Relaxed structures: Sr2TaSnO6

In Sr2TaSnO6, every Sr atom was replaced by Ca or Pb. Each began in the structure of Sr2TaSnO6, and the atoms and the lattice relaxed within its symmetry.

Ca2TaSnO6 (P4/mmm), held on the lattice of Sr2TaSnO6, relaxed in PBE (VASP):
{"group": "P4/mmm", "cell": {"a": 4.134, "c": 8.358}, "sites": [["Ca", "2h", 0.5, 0.5, 0.2636], ["O", "2e", 0, 0.5, 0.5], ["O", "2f", 0, 0.5, 0], ["O", "2g", 0, 0, 0.2359], ["Sn", "1b", 0, 0, 0.5], ["Ta", "1a", 0, 0, 0]]}
